Monoclinic HfZr3S2Se4Te2 from first principles

This crystal was derived from Zr2SSe2Te (Pm; itself made from PtSSe by substitution) by replacing 25% of the Zr by Hf in an ordered pattern.

Method
The DFT code relaxed the cell in r2SCAN+D3(BJ), with the DFT code's soft PAW datasets, plane waves to 500 eV, Gaussian smearing of 0.1 eV. A copy was also relaxed with the hybrid HSE06+D3(BJ) and rVV10.

Computing times, on virtual CPUs of a shared AMD EPYC server
Method | k-points | One run
r2SCAN+D3(BJ) | 5×5×5 | 4 min on 1 CPU
rVV10 | 5×5×5 | 2.4 min on 1 CPU
HSE06+D3(BJ) | 5×5×5 | 2.1 min on 8 CPUs
One run is the wall time to compute the 12-atom cell from scratch, at fixed geometry with those k-points, plus any analysis of its bands, orbitals and charges, which differs between methods.

Spin-orbit coupling is left out of the properties listed below, though the crystal holds Te. The formation energy's elemental references include the S8 molecule. HSE06+D3(BJ): In tests on layered crystals, this functional made a layer's own lattice about 1% too small, and put the layers about 3% too close. The density of states is a broadened average over interpolated bands, and can be 20% or more from the value at the Fermi level itself.

Structure
data_HfZr3S2Se4Te2
_symmetry_space_group_name_H-M 'Cm'
_symmetry_Int_Tables_number 8
_cell_length_a 12.816
_cell_length_b 7.599
_cell_length_c 9.107
_cell_angle_alpha 90
_cell_angle_beta 133.86
_cell_angle_gamma 90
loop_
_atom_site_label
_atom_site_fract_x
_atom_site_fract_y
_atom_site_fract_z
S1 0.4365 0 0.6603
S2 0.9385 0 0.6638
Se1 0.8835 0 0.0065
Se2 0.3814 0 0.0039
Se3 0.1255 0.2476 0.5012
Hf1 0.1671 0 0.3418
Zr1 0.6652 0 0.3391
Zr2 0.4141 0.2505 0.8267
Te1 0.2243 0.249 0.1644

Stability
At 0 K, r2SCAN+D3(BJ) finds no imaginary vibration at the zone centre.

Properties
Property | r2SCAN+D3(BJ) | HSE06+D3(BJ) | rVV10
Band gap (eV) | 0.07 | 0.10 | 0.00
Formation energy (eV/atom) | −1.504 | −1.477 | −1.270
Volume per atom (Å³) | 26.65 | 24.64 | 27.09
Bulk modulus (GPa) | n/a | n/a | 31
Density of states within 0.4 eV of E_F (states/eV per atom) | n/a | n/a | 0.17
Shear modulus (GPa) | n/a | n/a | 20

The r2SCAN+D3(BJ) gap is so narrow that the bands may be crossed or inverted.